Relaxed structures: CoNi3Ge2Si2

In CoNi3Ge2Si2, every Ni atom was replaced by Pd or Pt. Each began in the structure of CoNi3Ge2Si2, and the atoms and the lattice relaxed within its symmetry.

CoPd3Ge2Si2 (Pm), relaxed in PBE (VASP):
{"group": "Pm", "cell": {"a": 5.604, "b": 3.435, "c": 6.22, "beta": 90.11}, "sites": [["Co", "1a", 0.5035, 0, 0.3024], ["Ge", "1a", 0.188, 0, 0.566], ["Ge", "1a", 0.672, 0, 0.9385], ["Pd", "1a", 0.0076, 0, 0.1966], ["Pd", "1b", 0.0082, 0.5, 0.8161], ["Pd", "1b", 0.5035, 0.5, 0.6832], ["Si", "1b", 0.3309, 0.5, 0.0945], ["Si", "1b", 0.7863, 0.5, 0.4027]]}

CoPt3Ge2Si2 (Pm), relaxed in PBE (VASP):
{"group": "Pm", "cell": {"a": 5.508, "b": 3.609, "c": 6.128, "beta": 90.18}, "sites": [["Co", "1a", 0.4989, 0, 0.705], ["Ge", "1a", 0.1889, 0, 0.4204], ["Ge", "1a", 0.6711, 0, 0.0732], ["Pt", "1a", 0.0016, 0, 0.7927], ["Pt", "1b", 0.0156, 0.5, 0.1758], ["Pt", "1b", 0.5113, 0.5, 0.3232], ["Si", "1b", 0.3277, 0.5, 0.8974], ["Si", "1b", 0.785, 0.5, 0.6123]]}

CoPt3Ge2Si2 (Pm), held on the lattice of CoNi3Ge2Si2, relaxed in PBE (VASP):
{"group": "Pm", "cell": {"a": 5.311, "b": 3.315, "c": 5.837, "beta": 90.17}, "sites": [["Co", "1a", 0.5102, 0, 0.3069], ["Ge", "1a", 0.1812, 0, 0.568], ["Ge", "1a", 0.6598, 0, 0.9379], ["Pt", "1a", 0.0128, 0, 0.1924], ["Pt", "1b", 0.4975, 0.5, 0.6768], ["Pt", "1b", 0.9987, 0.5, 0.8151], ["Si", "1b", 0.338, 0.5, 0.0973], ["Si", "1b", 0.8019, 0.5, 0.4056]]}
